Relaxed structures: GaIn3PAs3

In GaIn3PAs3, every Ga atom was replaced by Al, Au or Bi. Each began in the structure of GaIn3PAs3, and the atoms and the lattice relaxed within its symmetry.

AlIn3PAs3 (Amm2), relaxed in PBE (VASP):
{"group": "Amm2", "cell": {"a": 4.249, "b": 8.504, "c": 12.032}, "sites": [["Al", "2b", 0.5, 0, 0.1252], ["As", "2a", 0, 0, 0.0104], ["As", "4e", 0.5, 0.2397, 0.2444], ["In", "2b", 0.5, 0, 0.621], ["In", "4d", 0, 0.2463, 0.3771], ["P", "2a", 0, 0, 0.5003]]}

AuIn3PAs3 (Amm2), held on the lattice of GaIn3PAs3, relaxed in PBE (VASP):
{"group": "Amm2", "cell": {"a": 4.257, "b": 8.522, "c": 12.054}, "sites": [["As", "2a", 0, 0, 0.0086], ["As", "4e", 0.5, 0.2401, 0.246], ["Au", "2b", 0.5, 0, 0.1201], ["In", "2b", 0.5, 0, 0.6228], ["In", "4d", 0, 0.2446, 0.3774], ["P", "2a", 0, 0, 0.5017]]}
